Pb4Rh2Au2CN (I4/mmm)

Pb4Rh2Au2CN was derived from Sr2RhAuN (P4/mmm) by replacing 50% of the N by C in an ordered pattern, then replacing Sr by Pb.

Structure relaxed by r2SCAN in our DFT code. Relaxed separately: the hybrid HSE06 (our DFT code), PBEsol (our DFT code) and the machine-learned potential MACE-MPA-0.

Computing times, on virtual CPUs of a shared AMD EPYC server
Method | k-points | One run
r2SCAN (our DFT code) | 6×6×6 | 66 s on 1 CPU
PBEsol (our DFT code) | 6×6×6 | 46 s on 1 CPU
OFR2 (VASP) | 6×6×6 | not given
r2SCAN+SOC (our DFT code) | 6×6×6 | 4.5 min on 6 CPUs
HSE06 (our DFT code) | 6×6×6 | 66 s on 8 CPUs
MACE-MPA-0 | n/a | under 1 s on 1 CPU
One run is the wall time to compute the 10-atom cell from scratch, at fixed geometry with those k-points, plus any analysis of its bands, orbitals and charges, which differs between methods.

A machine-learned potential finds that this structure, once disturbed, distorts and gains at least 96 meV per atom. The formation energy's elemental references include diamond-cubic C. HSE06 tends to make a metal's bands too wide and its moments too large, so a GGA is often nearer to measurement. The density of states is a broadened average over interpolated bands, and can be 20% or more from the value at the Fermi level itself.

The crystal is tetragonal, I4/mmm (No. 139), with a = 7.388 Å, c = 7.657 Å. Its sites are C 2a (0, 0, 0); N 2b (0, 0, 1/2); Pb 8h (0.258, 0.258, 0); Rh 4e (0, 0, 0.236); Au 4d (0, 1/2, 1/4).

At 0 K, r2SCAN finds a vibration that is very soft or unstable. In r2SCAN it is unstable against its elements.

Method | Formation energy (eV/atom) | Volume per atom (Å³) | Density of states at E_F (states/eV per atom) | Highest phonon at Γ (cm⁻¹)
r2SCAN | 0.379 | 20.90 | 0.36 | n/a
HSE06 | 0.405 | 20.82 | 0.31 | 937
PBEsol | 0.420 | 20.16 | 0.44 | 919
MACE-MPA-0 | 0.358 | 21.19 | n/a | 827

It has no band gap in r2SCAN. It has none in HSE06 either. With 8×8×8 k-points in place of 6×6×6, r2SCAN gives a density of states at E_F of 0.39 states/eV per atom.